Relaxed structures: Si

In pure Si, every Si atom was replaced by C, Ge or Sn. Each began in the structure of Si, and the atoms and the lattice relaxed within its symmetry.

C (P63/mmc), relaxed in LDA (VASP):
{"group": "P6_3/mmc", "cell": {"a": 2.488, "c": 4.144}, "sites": [["C", "4f", "1/3", "2/3", 0.0628]]}

Ge (P63/mmc), relaxed in LDA (VASP):
{"group": "P6_3/mmc", "cell": {"a": 3.963, "c": 6.535}, "sites": [["Ge", "4f", "1/3", "2/3", 0.0628]]}
